Relaxed structures: BaTiO3

In BaTiO3, a fraction x of the Ba atoms was replaced by Sr. Every composition used one cell of 10 atoms with 2 of these sites, and the atoms and the lattice relaxed.

BaTiO3 (R3m), relaxed in RPBE (Quantum ESPRESSO):
{"group": "R3m", "cell": {"a": 5.813, "c": 7.218}, "sites": [["Ba", "3a", 0, 0, 0.0061], ["O", "9b", 0.1719, 0.3437, 0.314], ["Ti", "3a", 0, 0, 0.5232]]}

BaSrTi2O6 (R3m), relaxed in RPBE (Quantum ESPRESSO):
{"group": "R3m", "cell": {"a": 5.724, "c": 14.195}, "sites": [["Ba", "3a", 0, 0, 0.4981], ["O", "9b", 0.1688, 0.3375, 0.8437], ["O", "9b", 0.1701, 0.3403, 0.342], ["Sr", "3a", 0, 0, 0.9919], ["Ti", "3a", 0, 0, 0.2412], ["Ti", "3a", 0, 0, 0.7406]]}
